Relaxed structures: Ni3Cd4

In Ni3Cd4, every Ni atom was replaced by Co, Pd or Pt. Each began in the structure of Ni3Cd4, and the atoms and the lattice relaxed within its symmetry.

Pt3Cd4 (C2/m), held on the lattice of Ni3Cd4, relaxed in PBE:
{"group": "C2/m", "cell": {"a": 11.776, "b": 4.236, "c": 5.437, "beta": 113.32}, "sites": [["Cd", "4i", 0.0439, 0.5, 0.3065], ["Cd", "4i", 0.1711, 0, 0.7941], ["Pt", "2a", 0, 0, 0], ["Pt", "4i", 0.2235, 0, 0.3351]]}
